Crystal record: Fe2CoCu (Pmm2)

Fe2CoCu was derived from Ru2CoCu (Pmm2; itself made from Co by substitution) by replacing Ru by Fe.

Method
We optimised the atoms and lattice with plane-wave PBEsol in VASP, keeping the symmetry. We then ran r2SCAN (VASP) on the result. For comparison we relaxed it with the machine-learned potential SevenNet-0.

Computing times, on virtual CPUs of a shared server
Method | k-points | One run
PBEsol (VASP) | 14×9×8 | 3 min on 4 CPUs
r2SCAN (VASP) | 14×9×8 | 7.6 min on 6 CPUs
SevenNet-0 | n/a | under 1 s on 1 CPU
One run is the wall time to compute the 4-atom cell from scratch, at fixed geometry with those k-points, plus any analysis of its bands, orbitals and charges, which differs between methods.

A machine-learned potential finds that this structure, once disturbed, distorts and gains at least 33 meV per atom. The plasma energy is the unscreened one, from the bands' slopes on the Fermi surface, which was sampled on a fine grid of its own, and not on the k-mesh. It is not the plasmon's energy, which is shifted by transitions between bands. Among metals that have been measured, Drude fits to optical data mostly come within 10% of such values for simple and noble metals. They are up to about 40% lower for transition metals and their compounds, and lower still for strongly correlated ones. The mean over directions is a root mean square. Bulk Fe2CoCu was computed with parallel spins. At its relaxed geometry under PBEsol, one antiparallel start ends about 105 meV per magnetic atom higher, and no other order was tried.

Structure
The crystal is orthorhombic (Pmm2). Its primitive cell in fractional coordinates:
a, b, c = 2.421, 4.106, 4.437 Å; α, β, γ = 90°, 90°, 90°
Co 0.5 0.5 0.1491
Cu 0 0 0.3457
Fe 0 0.5 0.6512
Fe 0.5 0 0.8539

Stability
At 0 K, SevenNet-0 finds no imaginary vibration in a supercell of 64 atoms. In PBEsol it is unstable against its elements.

Properties
Property | PBEsol | SevenNet-0 | r2SCAN
Formation energy (eV/atom) | 0.143 | 0.077 | n/a
Spin moment per atom (μB) | 1.60 | n/a | 1.79
Volume per atom (Å³) | 11.03 | 11.37 | n/a
Drude plasma energy (mean over directions), in eV | 4.88 | n/a | n/a

It has no band gap in PBEsol, and the states at the Fermi level are mainly Fe d and Co d.